Relaxed structures: SnSi3C2Ge2

In SnSi3C2Ge2 at 20 GPa, every Sn atom was replaced by Ta or Pb. Each began in the structure of SnSi3C2Ge2, and the atoms and the lattice relaxed at 20 GPa within its symmetry.

SnSi3C2Ge2 (Pm), at 20 GPa, relaxed in PBEsol (VASP):
{"group": "Pm", "cell": {"a": 4.62, "b": 2.955, "c": 7.873, "beta": 90.82}, "sites": [["C", "1a", 0.2393, 0, 0.2054], ["C", "1b", 0.7326, 0.5, 0.0255], ["Ge", "1a", 0.2051, 0, 0.7902], ["Ge", "1b", 0.6454, 0.5, 0.48], ["Si", "1a", 0.9621, 0, 0.0431], ["Si", "1b", 0.4694, 0.5, 0.1953], ["Si", "1b", 0.6285, 0.5, 0.7911], ["Sn", "1a", 0.1176, 0, 0.4695]]}

TaSi3C2Ge2 (Pm), at 20 GPa, relaxed in r2SCAN (VASP):
{"group": "Pm", "cell": {"a": 3.589, "b": 3.216, "c": 8.589, "beta": 101.95}, "sites": [["C", "1a", 0.1481, 0, 0.7689], ["C", "1b", 0.77, 0.5, 0.9785], ["Ge", "1a", 0.3112, 0, 0.2593], ["Ge", "1b", 0.0206, 0.5, 0.463], ["Si", "1a", 0.029, 0, 0.9685], ["Si", "1b", 0.417, 0.5, 0.7922], ["Si", "1b", 0.7266, 0.5, 0.1869], ["Ta", "1a", 0.5775, 0, 0.5827]]}

TaSi3C2Ge2 (Pm), at 20 GPa, relaxed in PBEsol (VASP):
{"group": "Pm", "cell": {"a": 3.446, "b": 3.238, "c": 8.633, "beta": 99.67}, "sites": [["C", "1a", 0.3844, 0, 0.233], ["C", "1b", 0.8165, 0.5, 0.0205], ["Ge", "1a", 0.0145, 0, 0.7305], ["Ge", "1b", 0.5319, 0.5, 0.5383], ["Si", "1a", 0.1014, 0, 0.0287], ["Si", "1b", 0.5253, 0.5, 0.8222], ["Si", "1b", 0.642, 0.5, 0.2099], ["Ta", "1a", 0.9841, 0, 0.4168]]}

PbSi3C2Ge2 (Pm), at 20 GPa, relaxed in r2SCAN (VASP) (doubtful):
{"group": "Pm", "cell": {"a": 4.766, "b": 3.002, "c": 7.857, "beta": 91.42}, "sites": [["C", "1a", 0.2559, 0, 0.1907], ["C", "1b", 0.7462, 0.5, 0.0298], ["Ge", "1a", 0.2151, 0, 0.7962], ["Ge", "1b", 0.6321, 0.5, 0.4841], ["Pb", "1a", 0.1036, 0, 0.4678], ["Si", "1a", 0.9658, 0, 0.0408], ["Si", "1b", 0.4736, 0.5, 0.1917], ["Si", "1b", 0.6076, 0.5, 0.7989]]}

PbSi3C2Ge2 (Pm), at 20 GPa, relaxed in PBEsol (VASP):
{"group": "Pm", "cell": {"a": 4.721, "b": 2.966, "c": 7.915, "beta": 91.11}, "sites": [["C", "1a", 0.2488, 0, 0.1958], ["C", "1b", 0.74, 0.5, 0.0286], ["Ge", "1a", 0.2147, 0, 0.7963], ["Ge", "1b", 0.6246, 0.5, 0.4817], ["Pb", "1a", 0.101, 0, 0.4689], ["Si", "1a", 0.9641, 0, 0.043], ["Si", "1b", 0.4714, 0.5, 0.1918], ["Si", "1b", 0.6354, 0.5, 0.794]]}
